Relaxed structures: Fe3Al

The amount of Pt in Fe3Al was varied, by putting it in place of one Fe atom (next to 4 Al and 4 Fe) in cells of 32, 16 and 8 atoms. In each cell the atoms and the lattice relaxed.

Fe3Al (Fm-3m), spin-polarized, relaxed in rVV10 (our DFT code):
{"group": "Fm-3m", "cell": {"a": 5.751}, "sites": [["Al", "4b", 0, 0, 0.5], ["Fe", "4a", 0, 0, 0], ["Fe", "8c", 0.25, 0.25, 0.25]]}

Fe3Al (Fm-3m), spin-polarized, relaxed in revTPSS (VASP):
{"group": "Fm-3m", "cell": {"a": 5.676}, "sites": [["Al", "4b", 0, 0, 0.5], ["Fe", "4a", 0, 0, 0], ["Fe", "8c", 0.25, 0.25, 0.25]]}

Pt substituting for Fe (next to 4 Al and 4 Fe) in Fe3Al (Fm-3m), 4.17% Pt, spin-polarized, relaxed in r2SCAN (our DFT code):
{"group": "F-43m", "cell": {"a": 11.611}, "sites": [["Al", "16e", 0.1253, 0.1253, 0.8747], ["Al", "16e", 0.1264, 0.1264, 0.3736], ["Fe", "4b", 0, 0, 0.5], ["Fe", "4c", 0.25, 0.25, 0.25], ["Fe", "4d", 0.25, 0.25, 0.75], ["Fe", "16e", 0.1254, 0.1254, 0.6254], ["Fe", "16e", 0.1293, 0.1293, 0.1293], ["Fe", "24f", 0, 0, 0.2519], ["Fe", "24g", 0.0003, 0.25, 0.75], ["Pt", "4a", 0, 0, 0]]}

Pt substituting for Fe (next to 4 Al and 4 Fe) in Fe3Al (Fm-3m), 4.17% Pt, spin-polarized, relaxed in PBEsol (VASP):
{"group": "F-43m", "cell": {"a": 11.377}, "sites": [["Al", "16e", 0.1245, 0.1245, 0.3755], ["Al", "16e", 0.1273, 0.1273, 0.8727], ["Fe", "4b", 0, 0, 0.5], ["Fe", "4c", 0.25, 0.25, 0.25], ["Fe", "4d", 0.25, 0.25, 0.75], ["Fe", "16e", 0.125, 0.125, 0.625], ["Fe", "16e", 0.1295, 0.1295, 0.1295], ["Fe", "24f", 0, 0, 0.2509], ["Fe", "24g", 0.0001, 0.25, 0.75], ["Pt", "4a", 0, 0, 0]]}

Pt substituting for Fe (next to 4 Al and 4 Fe) in Fe3Al (Fm-3m), 4.17% Pt, spin-polarized, relaxed in rVV10 (our DFT code):
{"group": "F-43m", "cell": {"a": 11.56}, "sites": [["Al", "16e", 0.1245, 0.1245, 0.3755], ["Al", "16e", 0.1274, 0.1274, 0.8726], ["Fe", "4b", 0, 0, 0.5], ["Fe", "4c", 0.25, 0.25, 0.25], ["Fe", "4d", 0.25, 0.25, 0.75], ["Fe", "16e", 0.125, 0.125, 0.625], ["Fe", "16e", 0.1295, 0.1295, 0.1295], ["Fe", "24f", 0, 0, 0.251], ["Fe", "24g", 0.0002, 0.25, 0.75], ["Pt", "4a", 0, 0, 0]]}

Pt substituting for Fe (next to 4 Al and 4 Fe) in Fe3Al (Fm-3m), 8.33% Pt, spin-polarized, relaxed in r2SCAN (our DFT code):
{"group": "P-43m", "cell": {"a": 5.826}, "sites": [["Al", "4e", 0.2525, 0.2525, 0.7475], ["Fe", "1b", 0.5, 0.5, 0.5], ["Fe", "3c", 0, 0.5, 0.5], ["Fe", "3d", 0, 0, 0.5], ["Fe", "4e", 0.2584, 0.2584, 0.2584], ["Pt", "1a", 0, 0, 0]]}

Pt substituting for Fe (next to 4 Al and 4 Fe) in Fe3Al (Fm-3m), 8.33% Pt, spin-polarized, relaxed in PBEsol (VASP):
{"group": "P-43m", "cell": {"a": 5.714}, "sites": [["Al", "4e", 0.2534, 0.2534, 0.7466], ["Fe", "1b", 0.5, 0.5, 0.5], ["Fe", "3c", 0, 0.5, 0.5], ["Fe", "3d", 0, 0, 0.5], ["Fe", "4e", 0.2591, 0.2591, 0.2591], ["Pt", "1a", 0, 0, 0]]}

Pt substituting for Fe (next to 4 Al and 4 Fe) in Fe3Al (Fm-3m), 8.33% Pt, spin-polarized, relaxed in rVV10 (our DFT code):
{"group": "P-43m", "cell": {"a": 5.809}, "sites": [["Al", "4e", 0.2537, 0.2537, 0.7463], ["Fe", "1b", 0.5, 0.5, 0.5], ["Fe", "3c", 0, 0.5, 0.5], ["Fe", "3d", 0, 0, 0.5], ["Fe", "4e", 0.2591, 0.2591, 0.2591], ["Pt", "1a", 0, 0, 0]]}

Pt substituting for Fe (next to 4 Al and 4 Fe) in Fe3Al (Fm-3m), 8.33% Pt, spin-polarized, relaxed in HSE06 (our DFT code):
{"group": "P-43m", "cell": {"a": 5.914}, "sites": [["Al", "4e", 0.2531, 0.2531, 0.7469], ["Fe", "1b", 0.5, 0.5, 0.5], ["Fe", "3c", 0, 0.5, 0.5], ["Fe", "3d", 0, 0, 0.5], ["Fe", "4e", 0.2573, 0.2573, 0.2573], ["Pt", "1a", 0, 0, 0]]}

Pt substituting for Fe (next to 4 Al and 4 Fe) in Fe3Al (Fm-3m), 16.7% Pt, spin-polarized, relaxed in r2SCAN (our DFT code):
8
Lattice="-2.9452 -2.9452 0 -2.9452 2.9452 0 0 0 -5.7912" pbc="T T T"
Pt -1.473 -1.473 -4.343
Fe -1.473 1.473 -4.343
Al 0 0 -2.876
Fe -2.945 0 -2.795
Fe -1.473 -1.473 -1.448
Fe -1.473 1.473 -1.448
Fe 0 0 -0.101
Al -2.945 0 -0.02

Pt substituting for Fe (next to 4 Al and 4 Fe) in Fe3Al (Fm-3m), 16.7% Pt, spin-polarized, relaxed in PBEsol (VASP):
8
Lattice="-2.8877 -2.8877 0 -2.8877 2.8877 0 0 0 -5.7497" pbc="T T T"
Pt -1.444 -1.444 -4.312
Fe -1.444 1.444 -4.312
Fe -2.888 0 -2.761
Al 0 0 -2.841
Fe -1.444 -1.444 -1.437
Fe -1.444 1.444 -1.437
Fe 0 0 -0.114
Al -2.888 0 -0.034

Pt substituting for Fe (next to 4 Al and 4 Fe) in Fe3Al (Fm-3m), 16.7% Pt, spin-polarized, relaxed in rVV10 (our DFT code):
8
Lattice="-2.9429 -2.9429 0 -2.9429 2.9429 0 0 0 -5.829" pbc="T T T"
Pt -1.471 -1.471 -4.372
Fe -1.471 1.471 -4.372
Al 0 0 -2.876
Fe -2.943 0 -2.799
Fe -1.471 -1.471 -1.457
Fe -1.471 1.471 -1.457
Fe 0 0 -0.116
Al -2.943 0 -0.038

Pt substituting for Fe (next to 4 Al and 4 Fe) in Fe3Al (Fm-3m), 16.7% Pt, spin-polarized, relaxed in revTPSS (VASP):
8
Lattice="-2.9097 -2.9097 0 -2.9097 2.9097 0 0 0 -5.7178" pbc="T T T"
Pt -1.455 -1.455 -4.288
Fe -1.455 1.455 -4.288
Fe -2.91 0 -2.754
Al 0 0 -2.825
Fe -1.455 -1.455 -1.429
Fe -1.455 1.455 -1.429
Fe 0 0 -0.105
Al -2.91 0 -0.033

Pt substituting for Fe (next to 4 Al and 4 Fe) in Fe3Al (Fm-3m), 16.7% Pt, spin-polarized, relaxed in HSE06 (our DFT code):
8
Lattice="-3.0203 -3.0203 0 -3.0203 3.0203 0 0 0 -5.7664" pbc="T T T"
Pt -1.51 -1.51 -4.325
Fe -1.51 1.51 -4.325
Al 0 0 -2.869
Fe -3.02 0 -2.756
Fe -1.51 -1.51 -1.442
Fe -1.51 1.51 -1.442
Fe 0 0 -0.127
Al -3.02 0 -0.015
